Relaxed structures: CdSn4Te5

One point defect at a time was put into CdSn4Te5: Te vacancy (next to 1 Cd and 5 Sn); Cd-on-Te antisite (next to 4 Cd and 2 Sn). The perfect cell has 50 atoms. Its lattice was held, and the atoms relaxed.

A neutral Te vacancy (next to 1 Cd and 5 Sn) in CdSn4Te5 (I4/mmm), 50-atom cell, relaxed in r2SCAN:
{"group": "I4", "cell": {"a": 10.004, "c": 31.423}, "sites": [["Cd", "2a", 0, 0, 0.7942], ["Cd", "8c", 0.1062, 0.295, 0.3001], ["Sn", "2a", 0, 0, 0.1986], ["Sn", "2a", 0, 0, 0.3973], ["Sn", "2a", 0, 0, 0.5992], ["Sn", "2a", 0, 0, 0.9804], ["Sn", "8c", 0.0986, 0.3012, 0.501], ["Sn", "8c", 0.0994, 0.2973, 0.1009], ["Sn", "8c", 0.0998, 0.3002, 0.7027], ["Sn", "8c", 0.1, 0.296, 0.8997], ["Te", "2a", 0, 0, 0.0983], ["Te", "2a", 0, 0, 0.3004], ["Te", "2a", 0, 0, 0.4991], ["Te", "2a", 0, 0, 0.6999], ["Te", "8c", 0.0887, 0.3057, 0.3971], ["Te", "8c", 0.0966, 0.2918, 0.8015], ["Te", "8c", 0.0994, 0.3003, 0.2041], ["Te", "8c", 0.0994, 0.3004, 0.601], ["Te", "8c", 0.1003, 0.2963, 0.0007]]}

A neutral Te vacancy (next to 1 Cd and 5 Sn) in CdSn4Te5 (I4/mmm), 50-atom cell, relaxed in PBEsol:
{"group": "I4", "cell": {"a": 9.866, "c": 31.04}, "sites": [["Cd", "2a", 0, 0, 0.7953], ["Cd", "8c", 0.1029, 0.2972, 0.3005], ["Sn", "2a", 0, 0, 0.1979], ["Sn", "2a", 0, 0, 0.3974], ["Sn", "2a", 0, 0, 0.5994], ["Sn", "2a", 0, 0, 0.9777], ["Sn", "8c", 0.0977, 0.3018, 0.5002], ["Sn", "8c", 0.0995, 0.2974, 0.1016], ["Sn", "8c", 0.1, 0.2999, 0.7023], ["Sn", "8c", 0.1009, 0.2895, 0.9002], ["Te", "2a", 0, 0, 0.0967], ["Te", "2a", 0, 0, 0.2997], ["Te", "2a", 0, 0, 0.4986], ["Te", "2a", 0, 0, 0.7002], ["Te", "8c", 0.0883, 0.3063, 0.3975], ["Te", "8c", 0.0973, 0.2932, 0.8017], ["Te", "8c", 0.0992, 0.3004, 0.6012], ["Te", "8c", 0.0998, 0.3001, 0.204], ["Te", "8c", 0.1005, 0.2952, 0.0008]]}

A neutral Cd-on-Te antisite (next to 4 Cd and 2 Sn) in CdSn4Te5 (I4/mmm), 50-atom cell, relaxed in r2SCAN:
{"group": "I4/m", "cell": {"a": 10.004, "c": 31.423}, "sites": [["Cd", "2a", 0, 0, 0], ["Cd", "2b", 0, 0, 0.5], ["Cd", "8h", 0.1024, 0.3234, 0], ["Sn", "4e", 0, 0, 0.0968], ["Sn", "4e", 0, 0, 0.3001], ["Sn", "16i", 0.0998, 0.3004, 0.1988], ["Sn", "16i", 0.1023, 0.2988, 0.4011], ["Te", "4e", 0, 0, 0.1953], ["Te", "4e", 0, 0, 0.401], ["Te", "8h", 0.1056, 0.2962, 0.5], ["Te", "16i", 0.0995, 0.2994, 0.0965], ["Te", "16i", 0.1001, 0.2993, 0.2998]]}

A neutral Cd-on-Te antisite (next to 4 Cd and 2 Sn) in CdSn4Te5 (I4/mmm), 50-atom cell, relaxed in PBEsol:
{"group": "I4/m", "cell": {"a": 9.866, "c": 31.04}, "sites": [["Cd", "2a", 0, 0, 0], ["Cd", "2b", 0, 0, 0.5], ["Cd", "8h", 0.1005, 0.32, 0], ["Sn", "4e", 0, 0, 0.0966], ["Sn", "4e", 0, 0, 0.2998], ["Sn", "16i", 0.0997, 0.3005, 0.1986], ["Sn", "16i", 0.1014, 0.2987, 0.4009], ["Te", "4e", 0, 0, 0.1958], ["Te", "4e", 0, 0, 0.4013], ["Te", "8h", 0.1052, 0.2958, 0.5], ["Te", "16i", 0.0994, 0.2996, 0.0965], ["Te", "16i", 0.1001, 0.2992, 0.2997]]}
